Trigonal SrGe2S3 from first principles

SrGe2S3 was built from SrSn2Te3 (P-3m1) by replacing Sn by Ge, then replacing Te by S.

We optimised the atoms and lattice with plane-wave r2SCAN in our DFT code, keeping the symmetry. We then ran G0W0@PBE (ABINIT) on the result. For comparison we relaxed it with PBEsol (our DFT code) and the machine-learned potential PET-OMat-S.

Computing times, on virtual CPUs of a shared AMD EPYC server
Method | k-points | One run
r2SCAN (our DFT code) | 8×8×3 | 30 s on 1 CPU
PBEsol (our DFT code) | 8×8×3 | 17 s on 1 CPU
SCAN (GPAW) | 8×8×3 | not given
HSE06 (VASP) | 4×4×2 | not given
G0W0@PBE (ABINIT) | 4×4×1 | not given
QSGW (VASP) | 3×3×1 | not given
PET-OMat-S | n/a | under 1 s on 1 CPU
One run is the wall time to compute the 6-atom cell from scratch, at fixed geometry with those k-points, plus any analysis of its bands, orbitals and charges, which differs between methods. Semilocal runs correct the energies, forces and stresses of HSE06 (VASP) for a coarse k-mesh, and a single run's time leaves them out.

A machine-learned potential finds that this structure, once disturbed, distorts and gains at least 50 meV per atom. The G0W0@PBE gap is rough, as its k-mesh is coarse. The formation energy's elemental references include the S8 molecule.

Trigonal, P-3m1 (No. 164), with a = 3.993 Å, c = 9.779 Å
Sr 1a (0, 0, 0)
Ge 2d (1/3, 2/3, 0.346)
S 1b (0, 0, 1/2), 2d (2/3, 1/3, 0.188)

Sr has 6 S at 2.95 Å; Ge has 6 S at 2.76 to 2.78 Å.

Property | r2SCAN | G0W0@PBE | PBEsol | PET-OMat-S
Band gap (eV) | 1.12 | 1.43 | 0.80 | n/a
Formation energy (eV/atom) | −0.854 | n/a | −0.851 | −0.794
Volume per atom (Å³) | 22.50 | n/a | 21.72 | 22.82
Bulk modulus (GPa) | n/a | n/a | 65 | 58
Harmonic-mean electron mass (m_e) | 0.263 | n/a | 0.233 | n/a
Harmonic-mean hole mass (m_e) | 0.26 | n/a | 0.25 | n/a
Shear modulus (GPa) | n/a | n/a | 41 | 36

In r2SCAN the gap is direct; the valence edge is mainly S p and Ge s; the conduction edge is mainly Ge p and S s. QSGW tends to overestimate gaps. The self-consistent QSGW in the program VASP gives a band gap of 1.45 eV.

At 0 K, r2SCAN finds it unstable, with imaginary vibration at the zone centre (down to 103i cm⁻¹).